Relaxed structures: NpAl4

The amount of In in NpAl4 was varied, by putting it in place of one Al atom (11-fold site) in cells of 20 and 10 atoms. In each cell the atoms and the lattice relaxed.

In substituting for Al (11-fold site) in NpAl4 (Imma), 6.25% In, spin-polarized, not the ground state, relaxed in PBEsol:
20
Lattice="-4.4368 -6.0616 -0.0005 -4.4346 6.06 0.0005 -2.2173 3.0294 -6.9205" pbc="T T T"
Al -8.87 3.021 -6.906
Al -4.436 2.981 -6.9
Np -6.675 -1.527 -5.452
Al -6.729 1.529 -5.368
Np -6.631 4.53 -5.443
Al -6.58 7.591 -5.375
Al -8.873 0.076 -4.17
In -4.436 0.125 -4.17
Al -8.877 2.935 -4.155
Al -4.428 3.031 -4.155
Al -6.653 2.944 -2.787
Al -2.216 2.943 -2.761
Al -6.702 0.088 -2.714
Al -2.171 0.091 -2.711
Al -4.442 -4.547 -1.57
Np -4.438 -1.529 -1.467
Al -4.427 1.529 -1.528
Np -4.433 4.539 -1.487
Al -6.649 2.975 -0.077
Al -2.221 3.012 -0.011

In substituting for Al (11-fold site) in NpAl4 (Imma), 12.5% In, spin-polarized, not the ground state, relaxed in PBEsol:
10
Lattice="-4.4522 0 0 0 -6.0877 0.0013 -2.2261 -3.0453 6.997" pbc="T T T"
Al -2.226 -0.053 0.037
Np -4.452 -4.591 1.471
Al -4.452 -1.484 1.53
Al -2.226 -6.1 2.796
In -2.226 -2.926 2.779
Al -4.452 -6.172 4.179
Al -4.452 -2.951 4.32
Al -2.226 -7.599 5.454
Np -2.226 -4.588 5.514
Al -4.452 -6.158 6.91
